Relaxed structures: CuAlO2

Biaxial strain was applied to CuAlO2 in the (0001) plane. Positive strain is tensile. The atoms and the rest of the lattice relaxed, so that the only stress is the imposed one.

CuAlO2 (P63/mmc), -1.2% biaxial strain in the (0001) plane, relaxed in PBE:
{"group": "P6_3/mmc", "cell": {"a": 2.847, "c": 11.438}, "sites": [["Al", "2a", 0, 0, 0], ["Cu", "2c", "1/3", "2/3", 0.25], ["O", "4f", "1/3", "2/3", 0.0855]]}

CuAlO2 (P63/mmc), -2.4% biaxial strain in the (0001) plane, relaxed in PBE:
{"group": "P6_3/mmc", "cell": {"a": 2.813, "c": 11.48}, "sites": [["Al", "2a", 0, 0, 0], ["Cu", "2c", "1/3", "2/3", 0.25], ["O", "4f", "1/3", "2/3", 0.086]]}

CuAlO2 (P63/mmc), -3.6% biaxial strain in the (0001) plane, relaxed in PBE:
{"group": "P6_3/mmc", "cell": {"a": 2.778, "c": 11.521}, "sites": [["Al", "2a", 0, 0, 0], ["Cu", "2c", "1/3", "2/3", 0.25], ["O", "4f", "1/3", "2/3", 0.0865]]}

CuAlO2 (P63/mmc), -3.6% biaxial strain in the (0001) plane, other dimensions held, relaxed in PBE:
{"group": "P6_3/mmc", "cell": {"a": 2.778, "c": 11.395}, "sites": [["Al", "2a", 0, 0, 0], ["Cu", "2c", "1/3", "2/3", 0.25], ["O", "4f", "1/3", "2/3", 0.0864]]}
